Relaxed structures: YSc2AlN4

In YSc2AlN4, every Sc atom was replaced by Ga or In. Each began in the structure of YSc2AlN4, and the atoms and the lattice relaxed within its symmetry.

YGa2AlN4 (I-4m2), unstable to distortion according to a learned potential, relaxed in PBEsol (VASP):
{"group": "I-4m2", "cell": {"a": 4.536, "c": 8.342}, "sites": [["Al", "2c", 0, 0.5, 0.25], ["Ga", "2b", 0, 0, 0.5], ["Ga", "2d", 0, 0.5, 0.75], ["N", "4e", 0, 0, 0.2693], ["N", "4f", 0, 0.5, 0.009], ["Y", "2a", 0, 0, 0]]}

YIn2AlN4 (I-4m2), unstable to distortion according to a learned potential, relaxed in PBEsol (VASP):
{"group": "I-4m2", "cell": {"a": 4.63, "c": 9.063}, "sites": [["Al", "2c", 0, 0.5, 0.25], ["In", "2b", 0, 0, 0.5], ["In", "2d", 0, 0.5, 0.75], ["N", "4e", 0, 0, 0.2562], ["N", "4f", 0, 0.5, 0.0286], ["Y", "2a", 0, 0, 0]]}

YGa2AlN4 (I-4m2), held on the lattice of YSc2AlN4, relaxed in PBEsol (VASP):
{"group": "I-4m2", "cell": {"a": 4.544, "c": 8.903}, "sites": [["Al", "2c", 0, 0.5, 0.25], ["Ga", "2b", 0, 0, 0.5], ["Ga", "2d", 0, 0.5, 0.75], ["N", "4e", 0, 0, 0.2689], ["N", "4f", 0, 0.5, 0.0185], ["Y", "2a", 0, 0, 0]]}
